Relaxed structures: Sc3V3Tl2C2

Biaxial strain was applied to Sc3V3Tl2C2 in the (110) plane. Positive strain is tensile. The atoms and the rest of the lattice relaxed, so that the only stress is the imposed one.

Sc3V3Tl2C2 (P-4m2), spin-polarized, relaxed in r2SCAN (VASP) (doubtful):
{"group": "P-4m2", "cell": {"a": 4.369, "c": 8.6}, "sites": [["C", "2f", 0.5, 0.5, 0.2351], ["Sc", "1c", 0.5, 0.5, 0.5], ["Sc", "2g", 0, 0.5, 0.7613], ["Tl", "1a", 0, 0, 0], ["Tl", "1d", 0, 0, 0.5], ["V", "1b", 0.5, 0.5, 0], ["V", "2g", 0, 0.5, 0.2444]]}

Sc3V3Tl2C2 (P-4m2), -1% biaxial strain in the (110) plane, spin-polarized, relaxed in PBE (VASP):
{"group": "C222", "cell": {"a": 6.083, "b": 6.186, "c": 8.486}, "sites": [["C", "4j", 0, 0.5, 0.2378], ["Sc", "2c", 0, 0.5, 0.5], ["Sc", "4k", 0.25, 0.25, 0.2388], ["Tl", "2a", 0, 0, 0], ["Tl", "2d", 0, 0, 0.5], ["V", "2b", 0, 0.5, 0], ["V", "4k", 0.25, 0.25, 0.7651]]}

Sc3V3Tl2C2 (P-4m2), -0.5% biaxial strain in the (110) plane, spin-polarized, relaxed in PBE (VASP):
{"group": "C222", "cell": {"a": 6.114, "b": 6.165, "c": 8.529}, "sites": [["C", "4j", 0, 0.5, 0.2377], ["Sc", "2c", 0, 0.5, 0.5], ["Sc", "4k", 0.25, 0.25, 0.2388], ["Tl", "2a", 0, 0, 0], ["Tl", "2d", 0, 0, 0.5], ["V", "2b", 0, 0.5, 0], ["V", "4k", 0.25, 0.25, 0.7651]]}

Sc3V3Tl2C2 (P-4m2), +0.5% biaxial strain in the (110) plane, spin-polarized, relaxed in PBE (VASP):
{"group": "C222", "cell": {"a": 6.125, "b": 6.175, "c": 8.615}, "sites": [["C", "4j", 0, 0.5, 0.2374], ["Sc", "2c", 0, 0.5, 0.5], ["Sc", "4k", 0.25, 0.25, 0.7612], ["Tl", "2a", 0, 0, 0], ["Tl", "2d", 0, 0, 0.5], ["V", "2b", 0, 0.5, 0], ["V", "4k", 0.25, 0.25, 0.2349]]}

Sc3V3Tl2C2 (P-4m2), +1% biaxial strain in the (110) plane, spin-polarized, relaxed in PBE (VASP):
{"group": "C222", "cell": {"a": 6.106, "b": 6.206, "c": 8.658}, "sites": [["C", "4j", 0, 0.5, 0.2373], ["Sc", "2c", 0, 0.5, 0.5], ["Sc", "4k", 0.25, 0.25, 0.7613], ["Tl", "2a", 0, 0, 0], ["Tl", "2d", 0, 0, 0.5], ["V", "2b", 0, 0.5, 0], ["V", "4k", 0.25, 0.25, 0.2348]]}

Sc3V3Tl2C2 (P-4m2), +1% biaxial strain in the (110) plane, spin-polarized, relaxed in r2SCAN (VASP) (doubtful):
{"group": "C222", "cell": {"a": 6.146, "b": 6.24, "c": 8.685}, "sites": [["C", "4j", 0, 0.5, 0.2348], ["Sc", "2c", 0, 0.5, 0.5], ["Sc", "4k", 0.25, 0.25, 0.7618], ["Tl", "2a", 0, 0, 0], ["Tl", "2d", 0, 0, 0.5], ["V", "2b", 0, 0.5, 0], ["V", "4k", 0.25, 0.25, 0.2445]]}

Sc3V3Tl2C2 (P-4m2), +1% biaxial strain in the (110) plane, other dimensions held, spin-polarized, relaxed in PBE (VASP):
{"group": "C222", "cell": {"a": 6.144, "b": 6.206, "c": 8.658}, "sites": [["C", "4j", 0, 0.5, 0.2371], ["Sc", "2c", 0, 0.5, 0.5], ["Sc", "4k", 0.25, 0.25, 0.7615], ["Tl", "2a", 0, 0, 0], ["Tl", "2d", 0, 0, 0.5], ["V", "2b", 0, 0.5, 0], ["V", "4k", 0.25, 0.25, 0.2346]]}
